Relaxed structures: SrRh2SiGe

In SrRh2SiGe, every Rh atom was replaced by Co, Ni, Ir or Pt. Each began in the structure of SrRh2SiGe, and the atoms and the lattice relaxed within its symmetry.

SrRh2SiGe (I4mm), relaxed in PBEsol (our DFT code):
{"group": "I4mm", "cell": {"a": 4.13, "c": 10.537}, "sites": [["Ge", "2a", 0, 0, 0.6281], ["Rh", "4b", 0, 0.5, 0.2548], ["Si", "2a", 0, 0, 0.3638], ["Sr", "2a", 0, 0, 0.0005]]}

SrRh2SiGe (I4mm), relaxed in r2SCAN (GPAW):
{"group": "I4mm", "cell": {"a": 4.166, "c": 10.741}, "sites": [["Ge", "2a", 0, 0, 0.6313], ["Rh", "4b", 0, 0.5, 0.2546], ["Si", "2a", 0, 0, 0.361], ["Sr", "2a", 0, 0, 0.0004]]}

SrRh2SiGe (I4mm), relaxed in TM (VASP):
{"group": "I4mm", "cell": {"a": 4.141, "c": 10.493}, "sites": [["Ge", "2a", 0, 0, 0.626], ["Rh", "4b", 0, 0.5, 0.2548], ["Si", "2a", 0, 0, 0.3658], ["Sr", "2a", 0, 0, 0.0007]]}

SrCo2SiGe (I4mm), relaxed in r2SCAN (GPAW):
{"group": "I4mm", "cell": {"a": 3.952, "c": 10.928}, "sites": [["Co", "4b", 0, 0.5, 0.2543], ["Ge", "2a", 0, 0, 0.6423], ["Si", "2a", 0, 0, 0.3515], ["Sr", "2a", 0, 0, 0.9995]]}

SrCo2SiGe (I4mm), relaxed in TM (VASP):
{"group": "I4mm", "cell": {"a": 3.948, "c": 10.498}, "sites": [["Co", "4b", 0, 0.5, 0.2544], ["Ge", "2a", 0, 0, 0.6358], ["Si", "2a", 0, 0, 0.3577], ["Sr", "2a", 0, 0, 0.9998]]}

SrCo2SiGe (I4mm), relaxed in HSE06 (our DFT code) (doubtful: a missing or small moment may come from starting with too little spin, or none):
{"group": "I4mm", "cell": {"a": 3.955, "c": 10.722}, "sites": [["Co", "4b", 0, 0.5, 0.2549], ["Ge", "2a", 0, 0, 0.6443], ["Si", "2a", 0, 0, 0.3489], ["Sr", "2a", 0, 0, 0.999]]}

SrNi2SiGe (I4mm), relaxed in r2SCAN (GPAW):
{"group": "I4mm", "cell": {"a": 4.105, "c": 10.289}, "sites": [["Ge", "2a", 0, 0, 0.6409], ["Ni", "4b", 0, 0.5, 0.2541], ["Si", "2a", 0, 0, 0.3528], ["Sr", "2a", 0, 0, 0.0001]]}

SrNi2SiGe (I4mm), relaxed in TM (VASP):
{"group": "I4mm", "cell": {"a": 4.081, "c": 10.015}, "sites": [["Ge", "2a", 0, 0, 0.6341], ["Ni", "4b", 0, 0.5, 0.2542], ["Si", "2a", 0, 0, 0.3594], ["Sr", "2a", 0, 0, 0.0001]]}

SrNi2SiGe (I4mm), relaxed in HSE06 (our DFT code):
{"group": "I4mm", "cell": {"a": 4.158, "c": 10.039}, "sites": [["Ge", "2a", 0, 0, 0.6447], ["Ni", "4b", 0, 0.5, 0.2545], ["Si", "2a", 0, 0, 0.3483], ["Sr", "2a", 0, 0, 0.0001]]}

SrIr2SiGe (I4mm), relaxed in r2SCAN (GPAW):
{"group": "I4mm", "cell": {"a": 4.166, "c": 10.661}, "sites": [["Ge", "2a", 0, 0, 0.6283], ["Ir", "4b", 0, 0.5, 0.2549], ["Si", "2a", 0, 0, 0.3629], ["Sr", "2a", 0, 0, 0.0009]]}

SrIr2SiGe (I4mm), relaxed in TM (VASP):
{"group": "I4mm", "cell": {"a": 4.139, "c": 10.472}, "sites": [["Ge", "2a", 0, 0, 0.6239], ["Ir", "4b", 0, 0.5, 0.255], ["Si", "2a", 0, 0, 0.3669], ["Sr", "2a", 0, 0, 0.0011]]}

SrIr2SiGe (I4mm), relaxed in HSE06 (our DFT code):
{"group": "I4mm", "cell": {"a": 4.149, "c": 10.584}, "sites": [["Ge", "2a", 0, 0, 0.6277], ["Ir", "4b", 0, 0.5, 0.2552], ["Si", "2a", 0, 0, 0.3633], ["Sr", "2a", 0, 0, 0.0006]]}

SrPt2SiGe (I4mm), unstable to distortion according to a learned potential, relaxed in r2SCAN (GPAW):
{"group": "I4mm", "cell": {"a": 4.355, "c": 10.233}, "sites": [["Ge", "2a", 0, 0, 0.6264], ["Pt", "4b", 0, 0.5, 0.2552], ["Si", "2a", 0, 0, 0.3643], ["Sr", "2a", 0, 0, 0.0009]]}

SrPt2SiGe (I4mm), unstable to distortion according to a learned potential, relaxed in HSE06 (our DFT code):
{"group": "I4mm", "cell": {"a": 4.359, "c": 10.125}, "sites": [["Ge", "2a", 0, 0, 0.6262], ["Pt", "4b", 0, 0.5, 0.2556], ["Si", "2a", 0, 0, 0.3635], ["Sr", "2a", 0, 0, 0.0011]]}

SrCo2SiGe (I4mm), held on the lattice of SrRh2SiGe, spin-polarized, relaxed in PBEsol (our DFT code):
{"group": "I4mm", "cell": {"a": 4.13, "c": 10.537}, "sites": [["Co", "4b", 0, 0.5, 0.2544], ["Ge", "2a", 0, 0, 0.6468], ["Si", "2a", 0, 0, 0.3466], ["Sr", "2a", 0, 0, 0.9998]]}

SrCo2SiGe (I4mm), held on the lattice of SrRh2SiGe, spin-polarized, relaxed in r2SCAN (GPAW):
{"group": "I4mm", "cell": {"a": 4.166, "c": 10.74}, "sites": [["Co", "4b", 0, 0.5, 0.2541], ["Ge", "2a", 0, 0, 0.6545], ["Si", "2a", 0, 0, 0.3395], ["Sr", "2a", 0, 0, 0.9997]]}

SrCo2SiGe (I4mm), held on the lattice of SrRh2SiGe, spin-polarized, relaxed in TM (VASP):
{"group": "I4mm", "cell": {"a": 4.141, "c": 10.496}, "sites": [["Co", "4b", 0, 0.5, 0.2541], ["Ge", "2a", 0, 0, 0.6484], ["Si", "2a", 0, 0, 0.3459], ["Sr", "2a", 0, 0, 0.9994]]}
